Relaxed structures: Ca2Pt2GaSn3

Hydrostatic pressure was applied to Ca2Pt2GaSn3. The atoms and the lattice relaxed at each pressure.

Ca2Pt2GaSn3 (Cm), relaxed in HSE06:
{"group": "Cm", "cell": {"a": 10.843, "b": 4.38, "c": 7.377, "beta": 90.0}, "sites": [["Ca", "2a", 0.1412, 0, 0.5227], ["Ca", "2a", 0.4995, 0.5, 0.0005], ["Ga", "2a", 0.2221, 0.5, 0.804], ["Pt", "2a", 0.2732, 0, 0.994], ["Pt", "2a", 0.3574, 0.5, 0.506], ["Sn", "2a", 0.2056, 0.5, 0.2017], ["Sn", "2a", 0.4248, 0, 0.2978], ["Sn", "2a", 0.4324, 0, 0.7081]]}

Ca2Pt2GaSn3 (Cm), at 0.5 GPa, relaxed in r2SCAN:
{"group": "Cm", "cell": {"a": 10.783, "b": 4.383, "c": 7.352, "beta": 90.2}, "sites": [["Ca", "2a", 0.1426, 0, 0.5246], ["Ca", "2a", 0.4981, 0.5, 0.0011], ["Ga", "2a", 0.2213, 0.5, 0.8035], ["Pt", "2a", 0.2725, 0, 0.9918], ["Pt", "2a", 0.3571, 0.5, 0.5067], ["Sn", "2a", 0.2052, 0.5, 0.201], ["Sn", "2a", 0.4252, 0, 0.2977], ["Sn", "2a", 0.4343, 0, 0.7083]]}

Ca2Pt2GaSn3 (Cm), at 0.5 GPa, relaxed in PBEsol:
{"group": "Cm", "cell": {"a": 10.667, "b": 4.367, "c": 7.299, "beta": 90.4}, "sites": [["Ca", "2a", 0.1439, 0, 0.5243], ["Ca", "2a", 0.4964, 0.5, 0.0014], ["Ga", "2a", 0.2195, 0.5, 0.8024], ["Pt", "2a", 0.2717, 0, 0.9911], ["Pt", "2a", 0.358, 0.5, 0.5074], ["Sn", "2a", 0.2041, 0.5, 0.2012], ["Sn", "2a", 0.4258, 0, 0.2974], ["Sn", "2a", 0.4368, 0, 0.7095]]}

Ca2Pt2GaSn3 (Cm), at 0.5 GPa, relaxed in HSE06:
{"group": "Cm", "cell": {"a": 10.802, "b": 4.378, "c": 7.354, "beta": 90.05}, "sites": [["Ca", "2a", 0.1417, 0, 0.5225], ["Ca", "2a", 0.4989, 0.5, 0.0005], ["Ga", "2a", 0.2212, 0.5, 0.8038], ["Pt", "2a", 0.273, 0, 0.994], ["Pt", "2a", 0.3576, 0.5, 0.5062], ["Sn", "2a", 0.2054, 0.5, 0.2017], ["Sn", "2a", 0.4254, 0, 0.2979], ["Sn", "2a", 0.4331, 0, 0.7083]]}

Ca2Pt2GaSn3 (Cm), at 1 GPa, relaxed in r2SCAN:
{"group": "Cm", "cell": {"a": 10.748, "b": 4.382, "c": 7.327, "beta": 90.23}, "sites": [["Ca", "2a", 0.143, 0, 0.5244], ["Ca", "2a", 0.4975, 0.5, 0.0011], ["Ga", "2a", 0.2204, 0.5, 0.8034], ["Pt", "2a", 0.2723, 0, 0.9918], ["Pt", "2a", 0.3573, 0.5, 0.5069], ["Sn", "2a", 0.2049, 0.5, 0.2009], ["Sn", "2a", 0.4257, 0, 0.2978], ["Sn", "2a", 0.435, 0, 0.7085]]}

Ca2Pt2GaSn3 (Cm), at 1 GPa, relaxed in PBEsol:
{"group": "Cm", "cell": {"a": 10.636, "b": 4.365, "c": 7.274, "beta": 90.42}, "sites": [["Ca", "2a", 0.1443, 0, 0.5241], ["Ca", "2a", 0.4959, 0.5, 0.0014], ["Ga", "2a", 0.2188, 0.5, 0.8022], ["Pt", "2a", 0.2715, 0, 0.9911], ["Pt", "2a", 0.3583, 0.5, 0.5075], ["Sn", "2a", 0.2038, 0.5, 0.2012], ["Sn", "2a", 0.4262, 0, 0.2974], ["Sn", "2a", 0.4374, 0, 0.7097]]}

Ca2Pt2GaSn3 (Cm), at 1 GPa, relaxed in HSE06:
{"group": "Cm", "cell": {"a": 10.761, "b": 4.377, "c": 7.329, "beta": 90.09}, "sites": [["Ca", "2a", 0.1422, 0, 0.5223], ["Ca", "2a", 0.4983, 0.5, 0.0005], ["Ga", "2a", 0.2203, 0.5, 0.8036], ["Pt", "2a", 0.2728, 0, 0.994], ["Pt", "2a", 0.3579, 0.5, 0.5063], ["Sn", "2a", 0.205, 0.5, 0.2016], ["Sn", "2a", 0.426, 0, 0.298], ["Sn", "2a", 0.4338, 0, 0.7085]]}

Ca2Pt2GaSn3 (Cm), at 1.5 GPa, relaxed in r2SCAN:
{"group": "Cm", "cell": {"a": 10.715, "b": 4.38, "c": 7.304, "beta": 90.26}, "sites": [["Ca", "2a", 0.1434, 0, 0.5242], ["Ca", "2a", 0.4971, 0.5, 0.0011], ["Ga", "2a", 0.2196, 0.5, 0.8032], ["Pt", "2a", 0.2721, 0, 0.9919], ["Pt", "2a", 0.3575, 0.5, 0.507], ["Sn", "2a", 0.2046, 0.5, 0.2009], ["Sn", "2a", 0.4262, 0, 0.2978], ["Sn", "2a", 0.4356, 0, 0.7087]]}

Ca2Pt2GaSn3 (Cm), at 1.5 GPa, relaxed in PBEsol:
{"group": "Cm", "cell": {"a": 10.608, "b": 4.363, "c": 7.251, "beta": 90.44}, "sites": [["Ca", "2a", 0.1446, 0, 0.524], ["Ca", "2a", 0.4954, 0.5, 0.0014], ["Ga", "2a", 0.2182, 0.5, 0.8021], ["Pt", "2a", 0.2713, 0, 0.9911], ["Pt", "2a", 0.3585, 0.5, 0.5077], ["Sn", "2a", 0.2035, 0.5, 0.2012], ["Sn", "2a", 0.4266, 0, 0.2974], ["Sn", "2a", 0.438, 0, 0.7099]]}

Ca2Pt2GaSn3 (Cm), at 1.5 GPa, relaxed in HSE06:
{"group": "Cm", "cell": {"a": 10.721, "b": 4.378, "c": 7.303, "beta": 90.12}, "sites": [["Ca", "2a", 0.1427, 0, 0.5221], ["Ca", "2a", 0.4976, 0.5, 0.0006], ["Ga", "2a", 0.2195, 0.5, 0.8034], ["Pt", "2a", 0.2726, 0, 0.994], ["Pt", "2a", 0.3581, 0.5, 0.5065], ["Sn", "2a", 0.2046, 0.5, 0.2014], ["Sn", "2a", 0.4265, 0, 0.298], ["Sn", "2a", 0.4345, 0, 0.7087]]}
